Relaxed structures: ScPdAu4

Films of ScPdAu4 with (010) faces were cut to different thicknesses. Each has the bulk's composition, and bare surfaces. Indices refer to the conventional cell of the ordered crystal (C2/m). The in-plane lattice was held at the bulk's, and all atoms relaxed.

ScPdAu4 (C2/m), relaxed in r2SCAN:
{"group": "C2/m", "cell": {"a": 5.079, "b": 8.717, "c": 5.051, "beta": 112.28}, "sites": [["Au", "4g", 0, 0.3352, 0], ["Au", "4h", 0, 0.1651, 0.5], ["Pd", "2d", 0, 0.5, 0.5], ["Sc", "2a", 0, 0, 0]]}

ScPdAu4 (C2/m), relaxed in r2SCAN+D3(BJ)-ATM:
{"group": "C2/m", "cell": {"a": 5.064, "b": 8.687, "c": 5.037, "beta": 112.25}, "sites": [["Au", "4g", 0, 0.3352, 0], ["Au", "4h", 0, 0.1652, 0.5], ["Pd", "2d", 0, 0.5, 0.5], ["Sc", "2a", 0, 0, 0]]}

The (010) surface of ScPdAu4 (C2/m), 4.3 Å film, relaxed in r2SCAN:
6
Lattice="5.0513 -0.0088 0 -1.9172 4.7031 0 0 0 15.8615" pbc="T T F"
Au 0 0 6.469
Au 1.567 2.347 6.466
Pd 2.526 -0.004 7.931
Sc -0.959 2.352 7.931
Au 0 0 9.392
Au 1.567 2.347 9.396

The (010) surface of ScPdAu4 (C2/m), 4.3 Å film, relaxed in PBEsol:
6
Lattice="5.0076 -0.004 0 -1.8962 4.6642 0 0 0 15.8615" pbc="T T F"
Au 0 0 6.494
Au 1.556 2.33 6.491
Pd 2.504 -0.002 7.931
Sc -0.948 2.332 7.931
Au 0 0 9.367
Au 1.556 2.33 9.37

The (010) surface of ScPdAu4 (C2/m), 4.3 Å film, relaxed in r2SCAN+D3(BJ)-ATM:
6
Lattice="5.0374 -0.0078 0 -1.911 4.69 0 0 0 15.8615" pbc="T T F"
Au 0 0 6.469
Au 1.563 2.341 6.466
Pd 2.519 -0.004 7.931
Sc -0.956 2.345 7.931
Au 0 0 9.392
Au 1.563 2.341 9.395

The (010) surface of ScPdAu4 (C2/m), 8.6 Å film, relaxed in r2SCAN:
12
Lattice="5.0513 -0.0088 0 -1.9172 4.7031 0 0 0 20.1765" pbc="T T F"
Au 0 0 6.485
Au 1.567 2.347 6.535
Pd 2.526 -0.004 7.747
Sc -0.959 2.352 7.944
Au 0 0 9.355
Au 1.567 2.347 9.431
Au 2.526 -0.004 10.745
Au -0.959 2.352 10.821
Sc 0 0 12.233
Pd 1.567 2.347 12.43
Au 2.526 -0.004 13.642
Au -0.959 2.352 13.691

The (010) surface of ScPdAu4 (C2/m), 8.6 Å film, relaxed in PBEsol:
12
Lattice="5.0076 -0.004 0 -1.8962 4.6642 0 0 0 20.1765" pbc="T T F"
Au 0 0 6.532
Au 1.556 2.33 6.587
Pd 2.504 -0.002 7.793
Sc -0.948 2.332 7.96
Au 0 0 9.363
Au 1.556 2.33 9.444
Au 2.504 -0.002 10.733
Au -0.948 2.332 10.813
Sc 0 0 12.217
Pd 1.556 2.33 12.384
Au 2.504 -0.002 13.589
Au -0.948 2.332 13.645

The (010) surface of ScPdAu4 (C2/m), 8.6 Å film, relaxed in r2SCAN+D3(BJ)-ATM:
12
Lattice="5.0374 -0.0078 0 -1.911 4.69 0 0 0 20.1765" pbc="T T F"
Au 0 0 6.492
Au 1.563 2.341 6.541
Pd 2.519 -0.004 7.763
Sc -0.956 2.345 7.947
Au 0 0 9.358
Au 1.563 2.341 9.432
Au 2.519 -0.004 10.744
Au -0.956 2.345 10.819
Sc 0 0 12.229
Pd 1.563 2.341 12.414
Au 2.519 -0.004 13.636
Au -0.956 2.345 13.684

The (010) surface of ScPdAu4 (C2/m), 12.9 Å film, relaxed in r2SCAN:
18
Lattice="5.0513 -0.0088 0 -1.9172 4.7031 0 0 0 24.4915" pbc="T T F"
Au 0 0 6.468
Au 1.567 2.347 6.499
Pd 2.526 -0.004 7.778
Sc -0.959 2.352 7.898
Au 0 0 9.341
Au 1.567 2.347 9.383
Au 2.526 -0.004 10.801
Au -0.959 2.352 10.808
Sc 0 0 12.246
Pd 1.567 2.347 12.246
Au 2.526 -0.004 13.69
Au -0.959 2.352 13.683
Au 1.567 2.347 15.109
Au 0 0 15.151
Sc -0.959 2.352 16.593
Pd 2.526 -0.004 16.714
Au 0 0 18.023
Au 1.567 2.347 17.993

The (010) surface of ScPdAu4 (C2/m), 12.9 Å film, relaxed in PBEsol:
18
Lattice="5.0076 -0.004 0 -1.8962 4.6642 0 0 0 24.4915" pbc="T T F"
Au 0 0 6.536
Au 1.556 2.33 6.571
Pd 2.504 -0.002 7.836
Sc -0.948 2.332 7.937
Au 0 0 9.369
Au 1.556 2.33 9.419
Au 2.504 -0.002 10.81
Au -0.948 2.332 10.825
Sc 0 0 12.246
Pd 1.556 2.33 12.246
Au 2.504 -0.002 13.682
Au -0.948 2.332 13.667
Au 0 0 15.122
Au 1.556 2.33 15.072
Sc -0.948 2.332 16.554
Pd 2.504 -0.002 16.656
Au 1.556 2.33 17.92
Au 0 0 17.956

The (010) surface of ScPdAu4 (C2/m), 12.9 Å film, relaxed in r2SCAN+D3(BJ)-ATM:
18
Lattice="5.0374 -0.0078 0 -1.911 4.69 0 0 0 24.4915" pbc="T T F"
Au 0 0 6.482
Au 1.563 2.341 6.512
Pd 2.519 -0.004 7.8
Sc -0.956 2.345 7.909
Au 0 0 9.35
Au 1.563 2.341 9.391
Au 2.519 -0.004 10.806
Au -0.956 2.345 10.813
Sc 0 0 12.246
Pd 1.563 2.341 12.246
Au 2.519 -0.004 13.686
Au -0.956 2.345 13.679
Au 0 0 15.142
Au 1.563 2.341 15.101
Sc -0.956 2.345 16.582
Pd 2.519 -0.004 16.692
Au 0 0 18.01
Au 1.563 2.341 17.98

The (010) surface of ScPdAu4 (C2/m), 17.3 Å film, relaxed in r2SCAN:
24
Lattice="5.0513 -0.0088 0 -1.9172 4.7031 0 0 0 28.8065" pbc="T T F"
Au 0 0 6.447
Au 1.567 2.347 6.488
Pd 2.526 -0.004 7.771
Sc -0.959 2.352 7.872
Au 0 0 9.316
Au 1.567 2.347 9.383
Au 2.526 -0.004 10.774
Au -0.959 2.352 10.795
Sc 0 0 12.202
Pd 1.567 2.347 12.279
Au 2.526 -0.004 13.641
Au -0.959 2.352 13.672
Au 0 0 15.135
Au 1.567 2.347 15.165
Pd 2.526 -0.004 16.527
Sc -0.959 2.352 16.604
Au 0 0 18.012
Au 1.567 2.347 18.032
Au 2.526 -0.004 19.424
Au -0.959 2.352 19.491
Sc 0 0 20.935
Pd 1.567 2.347 21.035
Au 2.526 -0.004 22.319
Au -0.959 2.352 22.359

The (010) surface of ScPdAu4 (C2/m), 17.3 Å film, relaxed in PBEsol:
24
Lattice="5.0076 -0.004 0 -1.8962 4.6642 0 0 0 28.8065" pbc="T T F"
Au 0 0 6.536
Au 1.556 2.33 6.582
Pd 2.504 -0.002 7.847
Sc -0.948 2.332 7.935
Au 0 0 9.367
Au 1.556 2.33 9.443
Au 2.504 -0.002 10.805
Au -0.948 2.332 10.834
Sc 0 0 12.225
Pd 1.556 2.33 12.296
Au 2.504 -0.002 13.657
Au -0.948 2.332 13.677
Au 0 0 15.13
Au 1.556 2.33 15.15
Pd 2.504 -0.002 16.51
Sc -0.948 2.332 16.581
Au 0 0 17.973
Au 1.556 2.33 18.001
Au 2.504 -0.002 19.364
Au -0.948 2.332 19.439
Sc 0 0 20.872
Pd 1.556 2.33 20.96
Au 2.504 -0.002 22.225
Au -0.948 2.332 22.271

The (010) surface of ScPdAu4 (C2/m), 17.3 Å film, relaxed in r2SCAN+D3(BJ)-ATM:
24
Lattice="5.0374 -0.0078 0 -1.911 4.69 0 0 0 28.8065" pbc="T T F"
Au 0 0 6.468
Au 1.563 2.341 6.507
Pd 2.519 -0.004 7.799
Sc -0.956 2.345 7.892
Au 0 0 9.333
Au 1.563 2.341 9.398
Au 2.519 -0.004 10.786
Au -0.956 2.345 10.806
Sc 0 0 12.209
Pd 1.563 2.341 12.283
Au 2.519 -0.004 13.645
Au -0.956 2.345 13.674
Au 0 0 15.133
Au 1.563 2.341 15.162
Pd 2.519 -0.004 16.523
Sc -0.956 2.345 16.597
Au 0 0 18
Au 1.563 2.341 18.021
Au 2.519 -0.004 19.408
Au -0.956 2.345 19.474
Sc 0 0 20.915
Pd 1.563 2.341 21.007
Au 2.519 -0.004 22.299
Au -0.956 2.345 22.339
